Relaxed structures: Sc3Pd2In3

Films of Sc3Pd2In3 with (10-10) faces were cut to different thicknesses. Each has the bulk's composition, and bare surfaces. Indices refer to the conventional cell of the ordered crystal (P-62m). The in-plane lattice was held at the bulk's, and all atoms relaxed.

Sc3Pd2In3 (P-62m), relaxed in r2SCAN:
{"group": "P-62m", "cell": {"a": 7.432, "c": 3.395}, "sites": [["In", "3g", 0, 0.7633, 0.5], ["Pd", "2d", "1/3", "2/3", 0.5], ["Sc", "3f", 0, 0.4172, 0]]}

Sc3Pd2In3 (P-62m), relaxed in PBEsol:
{"group": "P-62m", "cell": {"a": 7.38, "c": 3.351}, "sites": [["In", "3g", 0, 0.7634, 0.5], ["Pd", "2d", "1/3", "2/3", 0.5], ["Sc", "3f", 0, 0.4166, 0]]}

The (10-10) surface of Sc3Pd2In3 (P-62m), 6.4 Å film, relaxed in r2SCAN:
8
Lattice="7.4318 0 0 0 3.3954 0 0 0 18.3258" pbc="T T F"
Sc 5.386 0 6.683
Pd 0.039 1.698 7.142
In 2.768 1.698 7.114
Sc 0.602 0 9.163
In 5.306 1.698 9.163
Pd 0.039 1.698 11.184
In 2.768 1.698 11.212
Sc 5.386 0 11.643

The (10-10) surface of Sc3Pd2In3 (P-62m), 6.4 Å film, relaxed in PBEsol:
8
Lattice="7.3801 0 0 0 3.3509 0 0 0 18.3258" pbc="T T F"
Sc 5.355 0 6.699
Pd 0.03 1.675 7.138
In 2.754 1.675 7.234
Sc 0.579 0 9.163
In 5.285 1.675 9.163
In 2.754 1.675 11.092
Pd 0.03 1.675 11.187
Sc 5.355 0 11.627

The (10-10) surface of Sc3Pd2In3 (P-62m), 12.8 Å film, relaxed in r2SCAN:
16
Lattice="7.4318 0 0 0 3.3954 0 0 0 24.7175" pbc="T T F"
Sc 5.462 0 6.692
Pd 0.109 1.698 7.052
In 2.855 1.698 7.262
Sc 0.567 0 9.123
In 5.394 1.698 9.194
In 2.768 1.698 10.64
Pd 7.377 1.698 11.275
Sc 5.197 0 11.836
Sc 1.481 0 12.882
Pd 3.661 1.698 13.442
In 6.484 1.698 14.078
In 1.678 1.698 15.523
Sc 4.283 0 15.595
In 6.57 1.698 17.456
Pd 3.825 1.698 17.665
Sc 1.746 0 18.025

The (10-10) surface of Sc3Pd2In3 (P-62m), 12.8 Å film, relaxed in PBEsol:
16
Lattice="7.3801 0 0 0 3.3509 0 0 0 24.7175" pbc="T T F"
Sc 5.422 0 6.724
Pd 0.097 1.675 7.095
In 2.83 1.675 7.332
Sc 0.567 0 9.153
In 5.362 1.675 9.21
In 2.751 1.675 10.652
Pd 7.329 1.675 11.289
Sc 5.162 0 11.83
Sc 1.472 0 12.887
Pd 3.639 1.675 13.429
In 6.441 1.675 14.065
In 1.672 1.675 15.507
Sc 4.257 0 15.564
In 6.52 1.675 17.386
Pd 3.787 1.675 17.622
Sc 1.732 0 17.993

The (10-10) surface of Sc3Pd2In3 (P-62m), 19.2 Å film, relaxed in r2SCAN:
24
Lattice="7.4318 0 0 0 3.3954 0 0 0 31.1092" pbc="T T F"
Sc 5.474 0 6.65
Pd 0.126 1.698 6.999
In 2.87 1.698 7.225
Sc 0.582 0 9.065
In 5.416 1.698 9.16
In 2.789 1.698 10.593
Pd 7.403 1.698 11.234
Sc 5.219 0 11.8
Sc 1.514 0 12.844
Pd 3.676 1.698 13.403
In 6.522 1.698 14.014
Sc 4.291 0 15.555
In 1.711 1.698 15.555
In 6.522 1.698 17.096
Pd 3.676 1.698 17.706
Sc 1.514 0 18.265
Sc 5.219 0 19.309
Pd 7.403 1.698 19.876
In 2.789 1.698 20.516
In 5.416 1.698 21.949
Sc 0.582 0 22.044
In 2.87 1.698 23.884
Pd 0.126 1.698 24.11
Sc 5.474 0 24.459

The (10-10) surface of Sc3Pd2In3 (P-62m), 19.2 Å film, relaxed in PBEsol:
24
Lattice="7.3801 0 0 0 3.3509 0 0 0 31.1092" pbc="T T F"
Sc 5.437 0 6.702
Pd 0.117 1.675 7.062
In 2.848 1.675 7.318
Sc 0.583 0 9.119
In 5.383 1.675 9.198
In 2.772 1.675 10.63
Pd 7.351 1.675 11.27
Sc 5.181 0 11.82
Sc 1.501 0 12.87
Pd 3.651 1.675 13.418
In 6.474 1.675 14.027
Sc 4.265 0 15.555
In 1.7 1.675 15.555
In 6.474 1.675 17.082
Pd 3.651 1.675 17.691
Sc 1.501 0 18.239
Sc 5.181 0 19.289
Pd 7.351 1.675 19.839
In 2.772 1.675 20.479
In 5.383 1.675 21.911
Sc 0.583 0 21.99
In 2.848 1.675 23.791
Pd 0.117 1.675 24.047
Sc 5.437 0 24.407
